Monoclinic SnGeBi4Te8 from first principles

The starting structure is that of GeBi2Te4 (R-3m), with 1/2 of the Ge replaced by Sn in one ordered arrangement.

Method
Structure relaxed by r2SCAN+rVV10 in our DFT code. Also run on that structure: the hybrid HSE06 (our DFT code). Relaxed separately: rVV10 (our DFT code).

Computing times, on virtual CPUs of a shared AMD EPYC server
Method | k-points | One run
r2SCAN+rVV10 (our DFT code) | 3×6×2 | 78 s on 2 CPUs
r2SCAN+rVV10 (VASP) | 3×6×2 | not given
rVV10 (our DFT code) | 3×6×2 | 88 s on 2 CPUs
r2SCAN (our DFT code) | 3×6×2 | 45 s on 2 CPUs
HSE06 (our DFT code) | 2×4×1 | 66 s on 2 CPUs
HSEsol (our DFT code) | 2×4×1 | 67 s on 2 CPUs
One run is the wall time to compute the 14-atom cell from scratch, at fixed geometry with those k-points, plus any analysis of its bands, orbitals and charges, which differs between methods. Semilocal runs correct the energies, forces and stresses of HSE06 (our DFT code) and HSEsol (our DFT code) for a coarse k-mesh, and a single run's time leaves them out.

Spin-orbit coupling is left out of the properties listed below, though the crystal holds Bi and Te. The HSE06 k-mesh is coarse, which can put its gap about 0.05 eV off.

Structure
Monoclinic, P2/m (No. 10), with a = 7.592 Å, b = 4.373 Å, c = 14.281 Å, β = 100.1°
Ge 1e (1/2, 1/2, 0)
Sn 1a (0, 0, 0)
Te 2m (0.127, 0, 0.3917), 2m (0.697, 0, 0.1218), 2n (0.365, 1/2, 0.6049), 2n (0.219, 1/2, 0.1263)
Bi 2m (0.426, 0, 0.2730), 2n (0.079, 1/2, 0.7302)

Stability
At 0 K, rVV10 finds a vibration that is very soft or unstable.

Properties
Property | Method and value
Band gap (eV) | r2SCAN+rVV10 gives 0.70, HSE06 gives 0.84, rVV10 gives 0.42
Formation energy (eV/atom) | r2SCAN+rVV10 gives −0.231, rVV10 gives −0.217
Volume per atom (Å³) | r2SCAN+rVV10 gives 33.34, rVV10 gives 34.75
Bulk modulus (GPa) | rVV10 gives 35
Harmonic-mean electron mass (m_e) | r2SCAN+rVV10 gives 0.145, HSE06 gives 0.139, rVV10 gives 0.117
Harmonic-mean hole mass (m_e) | r2SCAN+rVV10 gives 0.36, HSE06 gives 0.32, rVV10 gives 0.10

In r2SCAN+rVV10 the gap is indirect; the valence edge is mainly Te p; the conduction edge is mainly Bi p and Te s.